Computed properties of Rh4Pd5 (I4/mmm)

Rh4Pd5 was modelled from Rh4Ni5 (I4/mmm) by replacing Ni by Pd.

We optimised the atoms and lattice with plane-wave r2SCAN in VASP, keeping the symmetry. For comparison we relaxed it with PBEsol (VASP) and the machine-learned potential PET-OMat-S.

Computing times, on virtual CPUs of a shared Intel Xeon server
Method | k-points | One run
r2SCAN (VASP) | 9×9×9 | not given
r2SCAN (GPAW) | 9×9×9 | 14 min on 8 CPUs
PBEsol (VASP) | 9×9×9 | not given
rMS-RPBEl (VASP) | 9×9×9 | not given
PET-OMat-S | n/a | under 1 s on 1 CPU
One run is the wall time to compute the 9-atom cell from scratch, at fixed geometry with those k-points, plus any analysis of its bands, orbitals and charges, which differs between methods.

The density of states is a broadened average over interpolated bands, and can be 20% or more from the value at the Fermi level itself.

The crystal is tetragonal (I4/mmm). Its primitive cell in POSCAR format:
Rh4Pd5
1.0
-4.1026 4.1026 1.9279
4.1026 -4.1026 1.9279
4.1026 4.1026 -1.9279
Pd Rh
5 4
Direct
0 0 0
0 0.3304 0.3304
0 0.6696 0.6696
0.3304 0 0.3304
0.6696 0 0.6696
0.3342 0.3342 0.6683
0.6658 0.6658 0.3317
0.3342 0.6658 0
0.6658 0.3342 0

At 0 K, PET-OMat-S finds no imaginary vibration in a supercell of 72 atoms. In r2SCAN it is unstable against its elements.

Property | r2SCAN | PBEsol | PET-OMat-S
Formation energy (eV/atom) | 0.099 | 0.092 | 0.077
Volume per atom (Å³) | 14.42 | 14.06 | 14.70
Bulk modulus (GPa) | n/a | n/a | 195
Density of states at E_F (states/eV per atom) | 1.91 | 1.94 | n/a

It has no band gap in r2SCAN, and the states at the Fermi level are mainly Rh d and Pd d.